Crystal record: Y4HfZr2O12 (P-1)

Y4HfZr2O12 was derived from Y4Zr3O12 (P-1) by replacing 33.3% of the Zr by Hf in an ordered pattern.

VASP relaxed the cell in r2SCAN, with PBE PAW potentials (O, Y_sv, Zr_sv, Hf_pv), a 520 eV cutoff, Gaussian smearing of 0.02 eV. That geometry also served for the hybrid HSE06 (Quantum ESPRESSO). A copy was also relaxed with PBEsol (VASP).

Computing times, on virtual CPUs of a shared Intel Xeon server
Method | k-points | One run
r2SCAN (VASP) | 4×4×4 | not given
r2SCAN (GPAW) | 4×4×4 | 53 min on 8 CPUs
PBEsol (VASP) | 4×4×4 | not given
r2SCAN-L (VASP) | 4×4×4 | not given
r2SCAN+rVV10 (VASP) | 4×4×4 | not given
r2SCANh (VASP) | 2×2×2 | not given
HSE06 (Quantum ESPRESSO) | 2×2×2 | not given
One run is the wall time to compute the 19-atom cell from scratch, at fixed geometry with those k-points, plus any analysis of its bands, orbitals and charges, which differs between methods.

The crystal is triclinic (P-1). Its primitive cell in extended XYZ format, in Å:
19
Lattice="6.3175 0.0012 0.003 -1.0621 6.2684 0.0055 -0.9632 -1.2897 6.3242" pbc="T T T"
O -1.441 3.129 5.592
O 5.733 1.851 0.74
O -0.765 5.346 1.915
O 5.057 -0.366 4.418
O 0.07 1.956 3.64
O 4.223 3.024 2.692
O 0.993 -0.8 5.965
O 3.3 5.78 0.368
O 1.184 4.359 3.576
O 3.109 0.621 2.757
O 1.824 3.427 1.139
O 2.468 1.553 5.194
Y 1.18 0.058 3.858
Y 3.112 4.922 2.475
Y 0.868 3.275 5.483
Y 3.424 1.705 0.849
Hf 0 0 0
Zr -0.004 3.354 2.079
Zr 4.296 1.626 4.254

Band gap (eV): r2SCAN gives 4.85, HSE06 gives 5.79, PBEsol gives 4.27
Formation energy (eV/atom): r2SCAN gives −3.933, PBEsol gives −3.690
Volume per atom (Å³): r2SCAN gives 13.19, PBEsol gives 12.96
Harmonic-mean electron mass (m_e): PBEsol gives 1.826

In r2SCAN the gap is indirect; the valence edge is mainly O p; the conduction edge is mainly Zr d and Y d.

At 0 K, the machine-learned potential SevenNet-l3i5+D3(BJ) finds no imaginary vibration at the zone centre. Its r2SCAN energy of mixing from Y4Zr3O12 and Y4Hf3O12 in the P-1 structure is −4 meV/atom.